Relaxed structures: HfAu5

Films of HfAu5 were cut with (010), (100) or (110) faces. Each has the bulk's composition, and bare surfaces. Indices refer to the conventional cell of the ordered crystal (C2/m). On the cubic axes of the simpler crystal in which Hf and Au aren't told apart, (010) is of the type {100}, (100) is of the type {110} and (110) is of the type {311}. The in-plane lattice was held at the bulk's, and all atoms relaxed.

HfAu5 (C2/m), relaxed in PBEsol:
{"group": "C2/m", "cell": {"a": 9.196, "b": 3.951, "c": 6.049, "beta": 106.92}, "sites": [["Au", "2c", 0, 0, 0.5], ["Au", "4i", 0.1577, 0.5, 0.3286], ["Au", "4i", 0.1703, 0.5, 0.8377], ["Hf", "2a", 0, 0, 0]]}

The (010) surface of HfAu5 (C2/m), 7.9 Å film, relaxed in r2SCAN:
24
Lattice="6.1789 0.0217 0 -2.7017 8.8486 0 0 0 18.9267" pbc="T T F"
Au 1.739 4.435 6.444
Au 4.7 1.545 6.491
Au -1.223 7.325 6.491
Au 1.498 1.473 6.567
Au 1.98 7.398 6.567
Hf -1.351 4.424 6.701
Hf 0 0 8.429
Au 3.089 0.011 8.39
Au 0.111 2.981 8.535
Au 3.194 3.031 8.477
Au 0.283 5.839 8.477
Au 3.366 5.889 8.535
Au 1.634 1.415 10.45
Au 4.717 1.465 10.392
Au -1.24 7.405 10.392
Au 1.844 7.455 10.45
Hf -1.351 4.424 10.498
Au 1.739 4.435 10.537
Hf 0 0 12.226
Au 0.128 2.901 12.436
Au 3.33 2.974 12.36
Au 0.147 5.897 12.36
Au 3.349 5.969 12.436
Au 3.089 0.011 12.483

The (010) surface of HfAu5 (C2/m), 7.9 Å film, relaxed in PBEsol:
24
Lattice="6.0493 -0.0002 0 -2.6763 8.7982 0 0 0 18.9267" pbc="T T F"
Au 4.571 1.476 6.519
Au 1.687 4.399 6.494
Au -1.198 7.322 6.519
Au 1.52 1.457 6.562
Au 1.853 7.341 6.562
Hf -1.338 4.399 6.652
Hf 0 0 8.425
Au 3.025 0 8.484
Au 0.089 2.943 8.501
Au 3.142 2.989 8.475
Au 0.232 5.809 8.475
Au 3.284 5.855 8.501
Au 4.622 1.455 10.426
Au 1.687 4.399 10.442
Au -1.249 7.343 10.426
Au 1.57 1.41 10.451
Hf -1.338 4.399 10.502
Au 1.803 7.388 10.451
Hf 0 0 12.274
Au 3.025 0 12.433
Au 0.14 2.923 12.407
Au 3.191 2.942 12.365
Au 0.182 5.856 12.365
Au 3.233 5.875 12.407

The (100) surface of HfAu5 (C2/m), 13.2 Å film, relaxed in r2SCAN:
18
Lattice="3.954 0 0 0 6.1789 0 0 0 24.7954" pbc="T T F"
Au 0 6.148 6.519
Au 0 3.301 6.619
Au 1.977 1.625 7.779
Hf 1.977 4.775 7.943
Au 0 0.245 9.422
Au 0 3.274 9.487
Au 1.977 4.897 10.863
Au 1.977 1.849 11.022
Au 0 0.356 12.398
Hf 0 3.446 12.398
Au 1.977 5.042 13.773
Au 1.977 1.995 13.932
Au 0 3.617 15.308
Au 0 0.468 15.373
Hf 1.977 2.116 16.853
Au 1.977 5.266 17.017
Au 0 3.591 18.176
Au 0 0.743 18.276

The (100) surface of HfAu5 (C2/m), 13.2 Å film, relaxed in PBEsol:
18
Lattice="3.9512 0 0 0 6.0493 0 0 0 24.7954" pbc="T T F"
Au 0 0.066 6.578
Au 0 3.274 6.639
Au 1.976 1.667 7.874
Hf 1.976 4.719 7.956
Au 0 0.258 9.459
Au 0 3.243 9.499
Au 1.976 4.804 10.88
Au 1.976 1.815 11.014
Au 0 0.349 12.398
Hf 0 3.373 12.398
Au 1.976 4.931 13.782
Au 1.976 1.943 13.915
Au 0 0.439 15.337
Au 0 3.504 15.297
Hf 1.976 2.027 16.84
Au 1.976 5.079 16.922
Au 0 0.631 18.217
Au 0 3.473 18.157

The (110) surface of HfAu5 (C2/m), 14.4 Å film, relaxed in r2SCAN:
24
Lattice="6.1789 0.0198 0 -1.3508 4.8459 0 0 0 26.2811" pbc="T T F"
Au 2.356 2.547 6.586
Au 4.555 0.442 6.719
Au 0.499 4.626 6.827
Hf 4.73 3.096 7.796
Au 0.159 1.008 8.827
Au 3.141 1.136 9.122
Au 0.278 3.619 9.997
Au 3.346 3.787 10.154
Hf 4.856 1.631 11.31
Au 1.618 1.589 11.364
Au 1.883 4.39 12.537
Au 4.946 4.271 12.569
Au 0.217 2.027 13.744
Au 3.333 2.166 13.712
Au 0.481 4.829 14.917
Hf 3.423 4.806 14.971
Au 4.932 2.65 16.127
Au 1.821 2.798 16.285
Au 0.31 0.436 17.159
Au 3.291 0.564 17.454
Hf 3.549 3.341 18.485
Au 1.601 1.792 19.454
Au 5.074 1.149 19.562
Au -0.256 3.871 19.695

The (110) surface of HfAu5 (C2/m), 14.4 Å film, relaxed in PBEsol:
24
Lattice="6.0493 -0.0002 0 -1.3381 4.8224 0 0 0 26.2811" pbc="T T F"
Au 0.38 4.792 6.725
Au 4.509 0.435 6.752
Au 2.094 2.67 6.871
Hf 4.67 3.1 7.797
Au 0.172 1.037 8.89
Au 3.1 1.13 9.071
Au 0.28 3.623 10.046
Au 3.27 3.778 10.142
Hf 4.734 1.61 11.321
Au 1.648 1.571 11.356
Au 4.826 4.244 12.557
Au 1.819 4.329 12.555
Au 0.216 2.045 13.726
Au 3.259 2.13 13.724
Au 0.388 4.803 14.925
Hf 3.35 4.763 14.96
Au 4.815 2.595 16.139
Au 1.755 2.751 16.235
Au 0.273 0.422 17.21
Au 3.202 0.514 17.391
Hf 3.414 3.274 18.484
Au -0.059 3.704 19.41
Au 4.914 1.117 19.529
Au 1.655 1.582 19.556
